Relaxed structures from a DFT study of interstitial P in HfO2 (P21/c)

They can include metastable forms and reference structures, such as a clean host or a free molecule. Learned potentials proposed many of the starting structures, and made any amorphous part.

A periodic cell (Hf48O96P, charge +5), relaxed in r2SCAN:
145
Lattice="-4.249 10.3634 -5.2171 -4.249 -10.3634 -5.2171 -6.8419 0 10.4537" pbc="T T T"
Hf -7.938 0.224 -8.778
O -8.719 -1.309 -7.701
O -6.845 -4.277 -7.062
O -6.905 0.879 -7.075
Hf -10.339 -0.206 -6.677
Hf -8.004 -2.781 -6.311
Hf -8.038 2.433 -6.278
O -6.286 -1.685 -6.144
O -6.301 3.474 -6.029
O -4.526 -9.059 -5.282
O -4.485 -3.924 -5.346
O -9.589 1.258 -5.291
O -4.483 1.272 -5.334
O -4.45 6.473 -5.348
O -9.118 -1.252 -5.147
O -7.274 -3.437 -4.439
O -7.249 1.751 -4.436
O -7.29 6.908 -4.42
Hf -10.644 -2.472 -4.212
Hf -5.536 -2.381 -4.167
Hf -5.643 -7.521 -4.139
Hf -5.533 2.842 -4.132
Hf -5.623 7.99 -4.14
Hf -8.339 0.212 -3.788
Hf -8.448 -4.973 -3.709
Hf -3.378 -4.952 -3.683
Hf -3.337 0.224 -3.694
Hf -8.457 5.395 -3.701
Hf -3.323 5.43 -3.715
O -6.663 -0.836 -3.493
O -6.748 -6.031 -3.408
O -6.734 4.316 -3.422
O -11.84 -0.946 -3.349
O -5.049 -8.971 -2.66
O -10.017 -3.884 -2.731
O -4.922 -3.836 -2.734
O -10.02 1.306 -2.66
O -4.901 1.359 -2.722
O -4.903 6.543 -2.743
O -9.365 -1.446 -2.621
O -4.433 -6.503 -2.503
O -4.407 -1.328 -2.51
O -9.542 3.839 -2.513
O -4.4 3.885 -2.512
O -7.716 0.841 -1.85
O -7.703 -4.374 -1.812
O -2.601 -4.299 -1.821
Hf -10.756 -0.346 -1.796
O -2.592 0.895 -1.809
O -7.706 6.046 -1.817
Hf -5.958 5.008 -1.566
Hf -5.987 -5.41 -1.512
Hf -5.969 -0.219 -1.536
O -12.928 0.736 -1.414
Hf -8.736 2.461 -1.16
Hf -8.786 -2.871 -1.083
Hf -3.786 -2.799 -1.101
Hf -3.803 2.386 -1.093
Hf -8.912 7.514 -1.098
O -7.186 -6.927 -0.772
O -7.118 -1.752 -0.834
O -2.05 -1.721 -0.815
O -7.116 3.454 -0.84
O -2.078 3.488 -0.815
O -7.209 8.627 -0.794
O -12.303 -1.304 -0.635
O -10.468 -3.913 -0.108
O -5.337 -3.932 -0.117
O -5.39 1.258 -0.115
O -10.46 6.392 -0.092
O -5.328 6.442 -0.135
O -9.865 -1.34 0.026
O -9.973 -6.435 0.116
O -4.866 -6.444 0.111
O -4.843 -1.252 0.114
P -12.488 0.226 0.079
O -11 0.843 0.057
O -9.991 3.844 0.106
O -4.89 3.924 0.123
O -8.347 1.702 0.712
O -8.114 -3.505 0.799
O -13.214 -3.353 0.787
O -13.246 1.511 0.76
O -3.081 1.74 0.808
O -8.128 6.864 0.773
O -8.153 -8.703 0.917
Hf -6.445 -7.573 1.079
Hf -11.414 -2.492 1.083
Hf -6.393 -2.398 1.083
Hf -6.431 2.796 1.101
Hf -11.497 2.917 1.168
Hf -9.287 -4.992 1.537
O -12.667 -0.593 1.481
Hf -4.233 0.217 1.522
Hf -9.31 5.424 1.54
Hf -9.289 0.141 1.592
O -7.624 -6.1 1.844
O -7.615 -0.908 1.815
O -2.482 -0.828 1.811
O -12.758 4.264 1.832
O -7.639 4.278 1.811
O -5.788 -3.876 2.503
O -10.858 -3.847 2.506
O -5.833 1.324 2.488
O -10.9 1.396 2.529
O -10.894 6.532 2.521
O -10.439 -6.487 2.721
O -5.303 -1.354 2.725
O -10.521 -1.32 2.678
O -5.308 3.817 2.715
O -10.403 3.902 2.731
O -10.388 9.04 2.751
O -8.583 -4.337 3.436
O -8.591 0.847 3.412
O -8.529 6.181 3.404
O -3.542 0.85 3.458
Hf -12.018 -5.367 3.695
Hf -6.88 -5.425 3.7
Hf -6.85 -0.233 3.705
Hf -11.966 -0.114 3.742
Hf -11.993 4.985 3.723
Hf -6.851 4.967 3.672
Hf -9.883 -7.849 4.127
Hf -9.739 2.398 4.146
Hf -9.823 7.566 4.137
Hf -9.751 -2.812 4.155
Hf -4.669 2.38 4.157
O -8.042 -1.732 4.418
O -8.033 3.476 4.408
O -8.074 -6.962 4.467
O -6.211 1.233 5.129
O -10.839 -6.444 5.341
O -10.831 -1.232 5.315
O -10.829 3.956 5.334
O -5.729 -1.27 5.352
O -10.85 9.159 5.362
O -9.026 -3.466 6.031
O -9.008 1.735 6.022
Hf -7.324 -2.384 6.313
Hf -7.305 2.822 6.293
Hf -5.126 0.152 6.724
O -8.444 -0.848 7.038
O -8.457 4.357 7
O -6.557 1.354 7.743
Hf -7.754 -0.2 8.932

A periodic cell (Hf48O96P, charge -2, atomic moments summing to 0.7 μB), relaxed in r2SCAN:
145
Lattice="-4.249 10.3634 -5.2171 -4.249 -10.3634 -5.2171 -6.8419 0 10.4537" pbc="T T T"
Hf -7.599 0.219 -8.929
O -8.687 -1.335 -7.71
O -6.871 -4.318 -7.021
O -6.849 0.897 -7.037
Hf -10.226 -0.192 -6.74
Hf -8.024 -2.802 -6.303
Hf -7.974 2.429 -6.315
O -6.323 -1.713 -6.033
O -6.363 3.578 -5.852
O -4.511 -9.115 -5.34
O -4.546 -3.955 -5.335
O -9.577 1.288 -5.348
O -4.501 1.304 -5.341
O -4.499 6.43 -5.331
O -9.098 -1.235 -5.098
O -7.294 -3.442 -4.402
O -7.272 1.723 -4.417
O -7.3 6.91 -4.416
Hf -5.591 -7.559 -4.131
Hf -10.677 -2.37 -4.125
Hf -5.56 -2.357 -4.134
Hf -5.563 2.846 -4.109
Hf -5.574 7.972 -4.145
Hf -8.471 -4.951 -3.689
Hf -3.465 -5.004 -3.666
Hf -8.454 0.238 -3.699
Hf -3.36 0.243 -3.699
Hf -8.475 5.399 -3.675
Hf -3.365 5.404 -3.716
O -6.773 -6.041 -3.415
O -11.847 -0.867 -3.423
O -6.744 -0.865 -3.414
O -6.763 4.313 -3.351
O -4.905 -9.019 -2.747
O -10.031 -3.836 -2.71
O -5 -3.799 -2.683
O -10.032 1.338 -2.724
O -4.922 1.343 -2.712
O -4.924 6.522 -2.723
O -4.538 -6.494 -2.466
O -9.543 -1.326 -2.481
O -4.425 -1.308 -2.497
O -9.543 3.853 -2.494
O -4.434 3.859 -2.481
O -7.75 -4.311 -1.787
O -2.664 -4.348 -1.803
O -12.86 0.79 -1.825
O -7.71 0.866 -1.808
O -2.622 0.88 -1.793
O -7.701 6.07 -1.799
Hf -6.04 -5.383 -1.493
Hf -11.117 -0.22 -1.518
Hf -6.006 -0.212 -1.522
Hf -6.005 4.968 -1.504
Hf -8.905 -2.795 -1.068
Hf -3.792 -2.807 -1.1
Hf -8.896 2.387 -1.084
Hf -3.801 2.375 -1.078
Hf -8.856 7.572 -1.08
O -12.178 3.222 -0.988
O -7.198 -6.896 -0.786
O -12.259 -1.728 -0.787
O -7.174 -1.721 -0.799
O -2.059 -1.734 -0.835
O -7.15 3.441 -0.799
O -2.091 3.461 -0.806
O -7.146 8.671 -0.795
O -10.459 -3.927 -0.095
O -5.361 -3.915 -0.1
O -10.423 1.21 -0.111
O -5.353 1.249 -0.102
O -5.341 6.449 -0.111
O -10.322 6.484 -0.144
O -9.975 -6.435 0.132
O -4.883 -6.423 0.13
O -9.963 -1.273 0.144
O -4.864 -1.259 0.119
O -9.845 3.856 0.095
O -4.869 3.932 0.131
O -13.215 1.571 0.687
O -8.157 -8.636 0.823
O -13.263 -3.459 0.838
O -8.15 -3.451 0.813
O -8.127 1.696 0.816
O -3.054 1.724 0.812
O -8.108 6.897 0.824
Hf -6.442 -7.535 1.108
Hf -11.542 -2.375 1.112
Hf -6.43 -2.382 1.1
Hf -11.547 2.759 1.05
Hf -6.443 2.813 1.103
Hf -9.331 -4.951 1.544
Hf -9.312 0.211 1.54
Hf -4.217 0.213 1.534
Hf -9.368 5.393 1.538
O -7.608 -6.013 1.805
O -12.734 -0.891 1.833
O -7.599 -0.878 1.824
O -2.49 -0.862 1.796
O -7.611 4.314 1.811
O -13.069 3.639 2.184
O -10.921 -3.846 2.513
O -5.775 -3.841 2.499
O -10.873 1.326 2.504
O -5.78 1.332 2.509
O -10.763 6.674 2.607
O -10.407 -6.499 2.741
O -10.414 -1.334 2.745
O -5.285 -1.324 2.733
O -5.295 3.846 2.736
O -10.369 3.84 2.759
O -8.601 -4.27 3.417
O -8.579 0.855 3.445
O -3.462 0.88 3.419
O -8.558 6.049 3.447
Hf -12.022 4.951 3.602
Hf -11.991 -5.408 3.708
Hf -11.987 -0.191 3.7
Hf -6.865 -0.228 3.717
Hf -6.872 4.97 3.699
Hf -6.906 -5.409 3.76
Hf -9.745 -8.029 4.111
Hf -9.761 2.388 4.149
Hf -4.652 2.375 4.148
Hf -9.793 -2.778 4.182
Hf -9.746 7.577 4.171
O -8.034 -1.756 4.415
O -8.022 3.449 4.42
O -6.219 1.259 5.112
O -10.871 -6.481 5.345
O -5.748 -1.255 5.346
O -10.913 -1.165 5.314
O -10.819 3.917 5.357
O -10.85 9.105 5.358
O -9.025 1.748 6.05
P -7.986 -5.136 6.169
O -9.353 -3.048 6.182
Hf -7.37 -2.371 6.341
Hf -7.297 2.823 6.315
Hf -5.091 0.197 6.743
O -8.434 -0.757 7.014
O -8.478 4.318 7.031
O -6.644 1.365 7.722
O -6.17 -1.275 7.971
Hf -7.736 -0.203 8.926

A periodic cell (Hf48O96P, atomic moments summing to 0.7 μB), relaxed in r2SCAN:
145
Lattice="-4.249 10.3634 -5.2171 -4.249 -10.3634 -5.2171 -6.8419 0 10.4537" pbc="T T T"
Hf -7.586 0.219 -8.92
O -8.681 -1.326 -7.711
O -6.854 -4.309 -7.018
O -6.838 0.908 -7.044
Hf -10.249 -0.213 -6.743
Hf -8.029 -2.8 -6.303
Hf -8.031 2.387 -6.299
O -6.326 -1.702 -6.034
O -6.335 3.501 -5.969
O -4.488 1.301 -5.355
O -4.482 -9.104 -5.33
O -4.515 -3.928 -5.329
O -9.594 1.262 -5.341
O -4.49 6.432 -5.325
O -9.115 -1.253 -5.103
O -7.291 -3.443 -4.409
O -7.287 1.721 -4.416
O -7.272 6.901 -4.434
Hf -5.588 -7.558 -4.133
Hf -10.689 -2.388 -4.138
Hf -5.574 -2.337 -4.146
Hf -5.57 2.813 -4.121
Hf -5.565 7.997 -4.136
Hf -8.466 -4.955 -3.693
Hf -3.524 -4.947 -3.678
Hf -8.46 0.212 -3.699
Hf -3.354 0.249 -3.705
Hf -8.454 5.397 -3.697
Hf -3.339 5.408 -3.684
O -6.751 -6.035 -3.416
O -11.853 -0.88 -3.426
O -6.738 -0.863 -3.418
O -6.737 4.32 -3.407
O -4.907 -9.017 -2.73
O -10.041 -3.846 -2.72
O -4.983 -3.793 -2.696
O -10.021 1.323 -2.732
O -4.918 1.343 -2.726
O -4.913 6.528 -2.726
O -4.489 -6.494 -2.478
O -9.54 -1.345 -2.494
O -4.409 -1.312 -2.508
O -9.522 3.834 -2.521
O -4.427 3.856 -2.491
O -2.614 -4.356 -1.84
O -7.742 -4.319 -1.792
O -12.842 0.808 -1.814
O -7.696 0.844 -1.816
O -2.618 0.881 -1.792
O -7.711 6.051 -1.807
Hf -6.035 -5.392 -1.497
Hf -11.111 -0.244 -1.539
Hf -5.988 -0.227 -1.522
Hf -5.995 4.971 -1.521
Hf -8.897 -2.808 -1.072
Hf -3.761 -2.805 -1.104
Hf -8.849 2.365 -1.114
Hf -3.792 2.383 -1.08
Hf -8.885 7.552 -1.082
O -12.18 3.252 -0.949
O -7.185 -6.905 -0.797
O -12.272 -1.738 -0.8
O -7.167 -1.73 -0.803
O -2.039 -1.731 -0.842
O -7.128 3.429 -0.828
O -2.072 3.462 -0.808
O -7.169 8.642 -0.809
O -10.463 -3.929 -0.103
O -5.336 -3.926 -0.111
O -10.407 1.198 -0.126
O -5.342 1.244 -0.111
O -5.347 6.441 -0.116
O -10.445 6.483 -0.129
O -9.976 -6.43 0.128
O -4.871 -6.437 0.115
O -9.966 -1.28 0.129
O -4.846 -1.27 0.108
O -9.816 3.849 0.064
O -4.86 3.932 0.126
O -13.199 1.624 0.736
O -8.149 -8.638 0.813
O -13.266 -3.457 0.817
O -8.144 -3.461 0.815
O -8.122 1.693 0.799
O -3.046 1.727 0.812
O -8.152 6.884 0.807
Hf -11.427 2.66 1.008
Hf -6.432 -7.555 1.093
Hf -11.539 -2.384 1.105
Hf -6.416 -2.392 1.083
Hf -6.436 2.812 1.091
Hf -9.325 -4.955 1.545
Hf -9.277 0.178 1.532
Hf -4.215 0.213 1.523
Hf -9.371 5.381 1.517
O -7.598 -6.032 1.801
O -12.719 -0.884 1.825
O -7.579 -0.885 1.813
O -2.487 -0.861 1.79
O -7.628 4.304 1.805
O -12.938 3.905 1.947
O -5.773 -3.861 2.494
O -10.895 -3.846 2.515
O -10.846 1.309 2.491
O -5.775 1.335 2.497
O -10.889 6.593 2.548
O -10.397 -6.506 2.743
O -10.399 -1.334 2.739
O -5.279 -1.341 2.724
O -10.448 3.849 2.738
O -5.304 3.849 2.731
O -10.414 9.061 2.742
O -8.572 -4.292 3.447
O -8.561 0.869 3.428
O -3.47 0.871 3.416
O -8.602 6.041 3.414
Hf -11.975 -5.403 3.709
Hf -6.845 -5.428 3.69
Hf -11.978 -0.202 3.697
Hf -6.84 -0.211 3.702
Hf -6.874 4.975 3.69
Hf -11.969 4.963 3.78
Hf -9.746 -8.024 4.117
Hf -9.741 2.376 4.14
Hf -4.651 2.378 4.138
Hf -9.751 7.57 4.143
Hf -9.754 -2.766 4.172
O -8.022 -1.713 4.41
O -8.038 3.47 4.42
O -6.216 1.27 5.11
O -10.892 -1.179 5.317
O -5.727 -1.237 5.338
O -10.863 -6.453 5.35
O -10.842 3.94 5.356
O -10.838 9.106 5.352
O -9.029 1.765 6.038
P -8.072 -5.305 6.089
O -9.233 -3.07 6.167
Hf -7.339 -2.287 6.341
Hf -7.29 2.822 6.312
Hf -5.072 0.218 6.741
O -8.41 -0.713 7.009
O -8.464 4.322 7.037
O -6.632 1.361 7.726
Hf -7.729 -0.185 8.934

A periodic cell (Hf48O96P, charge +2, atomic moments summing to 0.7 μB), relaxed in r2SCAN:
145
Lattice="-4.249 10.3634 -5.2171 -4.249 -10.3634 -5.2171 -6.8419 0 10.4537" pbc="T T T"
Hf -7.951 0.176 -8.791
O -8.741 -1.33 -7.667
O -6.915 0.859 -7.077
O -6.865 -4.316 -7.013
Hf -10.342 -0.22 -6.669
Hf -8.032 -2.813 -6.279
Hf -8.039 2.396 -6.281
O -6.312 -1.698 -6.083
O -6.314 3.46 -6.019
O -4.465 -9.086 -5.284
O -4.486 -3.92 -5.349
O -9.602 1.254 -5.318
O -4.495 1.259 -5.344
O -4.494 6.42 -5.317
O -9.129 -1.258 -5.091
O -7.285 -3.443 -4.417
O -7.274 1.722 -4.424
O -7.324 6.885 -4.42
Hf -5.619 -7.51 -4.134
Hf -10.684 -2.371 -4.107
Hf -5.561 -2.371 -4.144
Hf -5.571 2.824 -4.121
Hf -5.642 7.944 -4.13
Hf -3.343 -4.96 -3.692
Hf -8.476 -4.947 -3.689
Hf -8.439 0.212 -3.708
Hf -3.345 0.216 -3.683
Hf -8.484 5.384 -3.678
Hf -3.359 5.396 -3.688
O -6.753 -6.019 -3.416
O -6.723 -0.863 -3.434
O -11.849 -0.845 -3.395
O -6.752 4.316 -3.406
O -5.05 -8.985 -2.677
O -10.039 -3.843 -2.704
O -4.917 -3.845 -2.737
O -10.005 1.329 -2.732
O -4.907 1.343 -2.728
O -4.92 6.527 -2.712
O -4.431 -6.515 -2.5
O -9.503 -1.344 -2.499
O -4.429 -1.336 -2.501
O -9.551 3.845 -2.484
O -4.433 3.861 -2.492
O -7.714 -4.311 -1.802
O -2.606 -4.319 -1.809
O -7.695 0.871 -1.816
O -2.604 0.877 -1.795
O -12.807 0.97 -1.817
O -7.729 6.057 -1.794
Hf -11.018 -0.189 -1.563
Hf -6.005 -5.399 -1.518
Hf -5.988 -0.216 -1.526
Hf -6 4.983 -1.515
Hf -8.861 -2.803 -1.09
Hf -3.805 -2.814 -1.099
Hf -8.829 2.393 -1.105
Hf -3.792 2.382 -1.085
Hf -8.918 7.548 -1.073
O -12.243 -1.858 -0.863
O -7.183 -6.903 -0.799
O -7.161 -1.72 -0.807
O -2.092 -1.736 -0.813
O -7.143 3.476 -0.792
O -2.061 3.466 -0.81
O -7.211 8.633 -0.774
O -10.449 -3.936 -0.1
O -5.367 -3.934 -0.115
O -5.345 1.258 -0.117
O -10.348 1.356 -0.129
O -5.358 6.449 -0.1
O -10.477 6.453 -0.099
O -9.985 -6.438 0.127
O -4.866 -6.445 0.119
O -9.954 -1.253 0.109
O -4.862 -1.258 0.121
O -4.844 3.94 0.12
O -9.94 3.978 0.124
P -12.633 0.133 0.307
O -8.155 -8.646 0.809
O -8.149 -3.462 0.81
O -13.138 1.594 0.838
O -8.109 1.728 0.818
O -3.052 1.733 0.813
O -8.159 6.925 0.833
O -13.274 -3.42 0.864
Hf -11.463 -2.515 1.047
Hf -6.435 -7.567 1.086
Hf -6.427 -2.376 1.09
Hf -6.41 2.818 1.097
Hf -11.411 2.91 1.114
Hf -9.289 -4.981 1.531
Hf -9.291 0.231 1.515
Hf -4.227 0.219 1.525
Hf -9.3 5.435 1.547
O -12.756 -0.766 1.678
O -7.612 -6.074 1.833
O -7.615 -0.88 1.816
O -2.493 -0.853 1.814
O -12.724 4.278 1.83
O -7.597 4.326 1.812
O -10.878 -3.882 2.499
O -5.798 -3.854 2.505
O -10.912 1.338 2.478
O -5.792 1.338 2.503
O -10.899 6.525 2.516
O -10.418 -6.506 2.723
O -10.517 -1.345 2.707
O -5.307 -1.34 2.735
O -10.387 3.861 2.738
O -5.29 3.854 2.731
O -10.402 9.047 2.777
O -8.585 -4.31 3.426
O -8.607 0.855 3.421
O -3.518 0.855 3.439
O -8.607 6.015 3.458
Hf -12 -5.383 3.706
Hf -6.869 -5.391 3.708
Hf -6.869 -0.214 3.706
Hf -11.986 4.965 3.72
Hf -6.866 4.953 3.692
Hf -11.971 -0.17 3.751
Hf -9.814 -7.901 4.093
Hf -9.759 -2.8 4.142
Hf -9.748 2.377 4.15
Hf -4.661 2.382 4.145
Hf -9.779 7.536 4.148
O -8.057 -1.711 4.429
O -8.034 3.443 4.415
O -8.059 -6.888 4.48
O -6.227 1.256 5.122
O -10.831 -6.442 5.349
O -10.845 -1.24 5.34
O -10.841 3.918 5.348
O -5.743 -1.249 5.356
O -10.934 9.075 5.391
O -9.021 -3.457 6.033
O -9.027 1.721 6.034
Hf -7.305 -2.37 6.321
Hf -7.312 2.806 6.305
Hf -5.086 0.223 6.751
O -8.473 4.326 7.027
O -8.467 -0.865 7.053
O -6.655 1.35 7.742
Hf -7.753 -0.227 8.942

A periodic cell (Hf48O96P, charge +4, atomic moments summing to 0.8 μB), relaxed in r2SCAN:
145
Lattice="-4.249 10.3634 -5.2171 -4.249 -10.3634 -5.2171 -6.8419 0 10.4537" pbc="T T T"
Hf -7.573 0.234 -8.887
O -8.682 -1.328 -7.683
O -6.868 -4.323 -7.013
O -6.851 0.879 -7.003
Hf -10.217 -0.186 -6.753
Hf -8.023 -2.798 -6.29
Hf -8.037 2.375 -6.292
O -6.296 -1.726 -6.012
O -6.346 3.495 -6.007
O -4.476 6.444 -5.356
O -4.46 -9.042 -5.294
O -4.479 -3.944 -5.318
O -9.603 1.255 -5.328
O -4.488 1.26 -5.332
O -9.132 -1.258 -5.081
O -7.272 6.886 -4.49
O -7.285 -3.452 -4.394
O -7.297 1.721 -4.411
Hf -5.586 -7.549 -4.121
Hf -10.68 -2.382 -4.12
Hf -5.587 -2.361 -4.121
Hf -5.581 2.795 -4.123
Hf -5.531 7.968 -4.124
Hf -8.466 -4.955 -3.69
Hf -3.395 -5.042 -3.706
Hf -8.467 0.214 -3.693
Hf -3.387 0.245 -3.702
Hf -8.443 5.363 -3.731
Hf -3.339 5.401 -3.689
O -6.742 -6.041 -3.406
O -11.939 -0.942 -3.385
O -6.744 -0.855 -3.404
O -6.732 4.294 -3.413
O -4.918 -9.011 -2.71
O -4.89 -3.86 -2.692
O -10.039 -3.844 -2.722
O -10.042 1.32 -2.721
O -4.937 1.343 -2.711
O -4.907 6.528 -2.738
O -4.408 -6.485 -2.501
O -9.574 -1.333 -2.493
O -4.429 -1.341 -2.496
O -9.548 3.837 -2.515
O -4.416 3.849 -2.502
O -2.475 -4.137 -1.927
O -7.639 6.06 -1.888
O -7.739 -4.32 -1.784
O -12.85 0.87 -1.802
O -7.733 0.882 -1.787
O -2.635 0.868 -1.783
Hf -6.037 -5.408 -1.523
Hf -11.096 -0.196 -1.517
Hf -6.022 -0.195 -1.521
Hf -5.949 4.957 -1.533
Hf -8.712 7.542 -1.221
Hf -8.895 -2.798 -1.078
Hf -8.876 2.399 -1.087
Hf -3.796 2.385 -1.077
Hf -3.93 -2.795 -1.03
O -2.002 -1.78 -0.99
O -7.172 -6.926 -0.791
O -12.285 -1.674 -0.753
O -7.16 -1.738 -0.81
O -2.063 3.446 -0.801
O -7.174 3.499 -0.796
O -7.151 8.671 -0.822
O -10.457 -3.917 -0.088
O -5.387 -3.941 -0.109
O -10.458 1.308 -0.119
O -5.35 1.255 -0.099
O -5.355 6.445 -0.115
O -9.968 -6.446 0.128
O -4.869 -6.446 0.099
O -4.853 -1.273 0.107
O -9.975 -1.22 0.115
O -4.853 3.931 0.111
O -10.002 4.086 0.102
O -8.204 6.877 0.699
O -8.153 -8.68 0.83
O -8.166 -3.441 0.836
O -13.237 1.736 0.819
O -3.028 1.721 0.806
O -8.169 1.774 0.823
O -13.257 -3.438 0.852
Hf -6.423 -7.584 1.089
Hf -6.466 -2.372 1.096
Hf -11.532 -2.345 1.109
Hf -11.536 2.826 1.091
Hf -6.424 2.831 1.067
Hf -9.35 -4.962 1.529
Hf -9.346 0.248 1.5
Hf -4.173 0.212 1.505
Hf -9.247 5.382 1.59
O -2.48 -0.888 1.747
O -7.627 -6.065 1.799
O -12.711 -0.857 1.838
O -7.592 -0.805 1.755
O -12.731 4.312 1.844
O -7.59 4.316 1.84
O -5.737 -3.862 2.474
O -10.928 -3.843 2.522
O -10.888 1.338 2.503
O -5.775 1.357 2.486
O -10.853 6.419 2.556
O -10.415 -6.511 2.733
O -10.39 -1.342 2.732
O -5.291 -1.321 2.72
O -10.39 3.823 2.748
O -5.281 3.842 2.73
O -10.56 8.983 2.883
O -8.61 -4.3 3.427
O -8.588 0.845 3.425
O -3.474 0.857 3.397
O -8.523 6.084 3.431
Hf -6.814 -0.036 3.548
Hf -6.902 -5.422 3.612
Hf -12.012 -5.423 3.704
Hf -11.981 -0.204 3.715
Hf -11.914 4.861 3.75
Hf -6.817 4.957 3.727
Hf -9.894 -2.842 4.096
Hf -9.735 -7.947 4.159
Hf -9.742 2.36 4.162
Hf -4.617 2.378 4.154
Hf -9.674 7.565 4.204
O -7.963 -1.804 4.257
O -8.028 -6.894 4.415
O -8.024 3.451 4.422
O -6.361 -3.714 4.96
O -6.187 1.213 5.12
O -10.841 -6.438 5.343
O -10.823 -1.267 5.338
O -5.842 -1.343 5.294
O -10.836 3.912 5.345
P -7.039 -2.371 5.351
O -10.891 9.154 5.413
O -9.007 -3.405 6.008
O -9.022 1.732 6.047
Hf -7.308 2.815 6.309
Hf -5.08 0.226 6.815
O -8.501 -0.797 7.003
O -8.472 4.313 7.032
Hf -8.137 -2.638 7.678
O -6.661 1.338 7.754
Hf -7.703 -0.029 9.001

A periodic cell (Hf24O48P, charge -1), relaxed in r2SCAN:
73
Lattice="5.9776 -5.1817 -5.2301 5.9776 5.1817 -5.2301 3.3847 0 10.4407" pbc="T T T"
O 8.46 0.901 -7.087
Hf 10.153 -0.17 -6.696
Hf 7.38 -2.879 -6.319
Hf 7.226 2.306 -6.309
O 8.974 -1.615 -5.943
O 10.839 1.328 -5.331
O 6.239 -1.322 -5.137
O 11.347 -1.156 -5.085
O 6.053 3.761 -5.014
O 8.11 1.611 -4.529
O 8.097 -3.416 -4.383
Hf 9.848 -2.314 -4.159
Hf 9.709 2.869 -4.134
Hf 6.935 0.169 -3.771
Hf 12.012 0.254 -3.684
O 8.631 -0.889 -3.383
O 8.222 3.703 -2.901
O 5.468 1.335 -2.827
O 5.27 -3.842 -2.696
O 10.452 1.37 -2.734
O 5.84 -1.335 -2.542
O 10.923 -1.312 -2.508
O 5.639 3.857 -2.415
O 2.872 1.453 -2.319
O 7.644 -4.298 -1.869
O 7.699 0.902 -1.849
O 12.77 0.928 -1.805
Hf 4.334 -0.026 -1.654
Hf 9.354 -0.222 -1.521
Hf 14.437 -0.244 -1.447
Hf 6.628 2.466 -1.16
Hf 6.431 -2.792 -1.101
O 2.986 -1.738 -0.83
O 8.166 -1.713 -0.804
O 8.092 3.695 -0.494
O 5.061 1.429 -0.229
O 9.997 1.272 -0.132
O 5.402 -1.24 0.048
P 2.578 -0.026 -0.003
O 10.473 -1.274 0.107
O 7.296 1.688 0.742
O 7.235 -3.509 0.759
O 12.305 1.709 0.777
Hf 8.922 -2.389 1.07
Hf 8.916 2.849 1.169
Hf 6.031 0.243 1.417
Hf 11.115 0.219 1.495
Hf 0.806 0.041 1.641
O 7.699 -0.932 1.778
O 12.768 -0.904 1.825
O 7.693 4.269 1.955
O 4.444 1.332 2.42
O 9.622 -3.91 2.516
O 9.546 1.306 2.483
O 10.018 -1.374 2.709
O 4.869 -1.277 2.688
O 10.049 3.845 2.783
O 6.797 0.909 3.252
Hf 3.332 -0.254 3.724
Hf 8.457 -0.261 3.656
Hf 5.576 2.331 4.035
Hf 5.571 -2.797 4.136
O 7.254 -1.675 4.446
O 7.199 3.491 4.46
O 9.117 1.16 5.057
O 4.001 1.261 5.086
O 9.091 -3.945 5.152
O 4.516 -1.265 5.348
O 6.397 1.499 5.711
Hf 8.062 -2.391 6.305
Hf 7.873 2.728 6.355
Hf 5.181 0.251 6.708
O 6.85 -0.889 7.075

A periodic cell (Hf24O48P, charge +5), relaxed in HSE06:
73
Lattice="5.9776 -5.1817 -5.2301 5.9776 5.1817 -5.2301 3.3847 0 10.4407" pbc="T T T"
O 8.458 0.949 -6.994
Hf 10.097 -0.23 -6.71
Hf 7.233 2.41 -6.319
O 8.989 -1.784 -5.992
O 10.857 1.222 -5.306
O 6.234 -1.234 -5.168
O 11.329 -1.347 -5.137
O 6.214 3.975 -5.107
O 8.08 -3.687 -4.491
O 8.107 1.852 -4.439
Hf 9.843 -2.296 -4.075
Hf 9.919 2.695 -4.15
Hf 6.997 0.259 -3.79
Hf 12.038 0.183 -3.69
Hf 6.553 -4.978 -3.585
O 8.647 -0.858 -3.472
O 5.189 -3.818 -2.664
O 5.98 -1.432 -2.654
O 5.339 1.33 -2.7
O 10.447 1.32 -2.714
O 10.932 -1.319 -2.5
O 5.74 3.85 -2.498
O 7.593 -4.401 -1.873
O 7.609 0.825 -1.856
Hf 4.599 -0.329 -1.806
O 12.759 0.885 -1.839
Hf 9.355 -0.218 -1.508
Hf 14.44 -0.209 -1.543
O 2.434 0.731 -1.429
Hf 6.594 2.456 -1.167
Hf 6.53 -2.859 -1.063
O 8.247 3.438 -0.97
O 8.234 -1.785 -0.846
O 3.047 -1.299 -0.653
O 9.951 1.257 -0.115
O 5.474 -1.343 0.014
O 4.352 0.846 0.043
O 10.496 -1.252 0.111
P 2.864 0.219 0.058
O 7.011 1.723 0.696
O 7.241 -3.512 0.781
O 12.271 1.728 0.763
Hf 8.931 -2.379 1.074
Hf 8.889 2.771 1.063
O 2.695 -0.598 1.454
Hf 11.108 0.235 1.51
Hf 6.048 0.145 1.576
O 7.734 -0.879 1.798
O 12.827 -0.844 1.828
O 7.749 4.273 1.79
O 9.65 -3.84 2.512
O 4.44 1.376 2.528
O 9.515 1.365 2.493
O 4.84 -1.327 2.67
O 10.026 -1.291 2.691
O 10.053 3.85 2.71
O 6.735 0.869 3.406
Hf 8.456 -0.178 3.685
Hf 3.411 -0.107 3.707
Hf 5.564 -2.818 4.129
Hf 10.585 -2.675 4.088
Hf 5.584 2.4 4.16
O 7.263 -1.689 4.402
O 7.308 3.448 4.435
O 9.097 -3.885 5.138
O 4.031 1.238 5.13
O 9.159 1.293 5.11
O 4.466 -1.254 5.335
O 6.308 1.685 6.119
Hf 8.003 -2.401 6.215
Hf 7.974 2.803 6.299
Hf 5.103 0.141 6.729
O 6.872 -0.904 7.09
